Orthorhombic K3RbF4 from first principles

K3RbF4 was modelled from Cs3RbF4 (Cmmm; itself made from CsF by substitution) by replacing Cs by K.

GPAW relaxed the cell in PBE, with GPAW's PBE PAW data sets, plane waves to 600 eV, Gaussian smearing of 0.02 eV. That geometry also served for the hybrid HSE06@PBE (GPAW). A copy was also relaxed with the machine-learned potential PET-MAD-S 1.6.

Computing times, on virtual CPUs of a shared server
Method | k-points | One run
PBE (GPAW) | 4×4×6 | 3 min on 2 CPUs
HSE06@PBE (GPAW) | 2×2×3 | 80 s on 2 CPUs
PET-MAD-S 1.6 | n/a | under 1 s on 1 CPU
One run is the wall time to compute the 8-atom cell from scratch, at fixed geometry with those k-points, plus any analysis of its bands, orbitals and charges, which differs between methods.

The crystal is orthorhombic, Cmmm (No. 65), with a = 7.784 Å, b = 11.003 Å, c = 3.887 Å. Its sites are F 4i (0, 0.2543, 0), 4h (0.259, 0, 1/2); Rb 2a (0, 0, 0); K 4f (1/4, 1/4, 1/2), 2b (0, 1/2, 0). K has 6 F at 2.70 to 2.75 Å; Rb has 6 F at 2.80 Å.

At 0 K, PET-MAD-S 1.6 finds no imaginary vibration in a supercell of 64 atoms.

Property | Method and value
Band gap (eV) | PBE gives 5.80, HSE06@PBE gives 7.88
Formation energy (eV/atom) | PBE gives −2.686, PET-MAD-S 1.6 gives −2.944
Volume per atom (Å³) | PBE gives 20.81, PET-MAD-S 1.6 gives 19.69
Bulk modulus (GPa) | PBE gives 28, PET-MAD-S 1.6 gives 34
Shear modulus (GPa) | PBE gives 16, PET-MAD-S 1.6 gives 19

In PBE the gap is direct; the valence edge is mainly F p; the conduction edge is mainly K s, F s and Rb s.